Relaxed structures: Sb2STe2

In Sb2STe2, every Sb atom was replaced by As or Bi. Each began in the structure of Sb2STe2, and the atoms and the lattice relaxed within its symmetry.

Bi2STe2 (R3m), relaxed in PBE+D3(BJ) (VASP):
{"group": "R3m", "cell": {"a": 4.265, "c": 29.07}, "sites": [["Bi", "3a", 0, 0, 0.4079], ["Bi", "3a", 0, 0, 0.5972], ["S", "3a", 0, 0, 0.787], ["Te", "3a", 0, 0, 0.0048], ["Te", "3a", 0, 0, 0.203]]}

As2STe2 (R3m), held on the lattice of Sb2STe2, relaxed in PBE+D3(BJ) (VASP):
{"group": "R3m", "cell": {"a": 4.144, "c": 28.682}, "sites": [["As", "3a", 0, 0, 0.401], ["As", "3a", 0, 0, 0.6044], ["S", "3a", 0, 0, 0.7741], ["Te", "3a", 0, 0, 0.0048], ["Te", "3a", 0, 0, 0.2157]]}
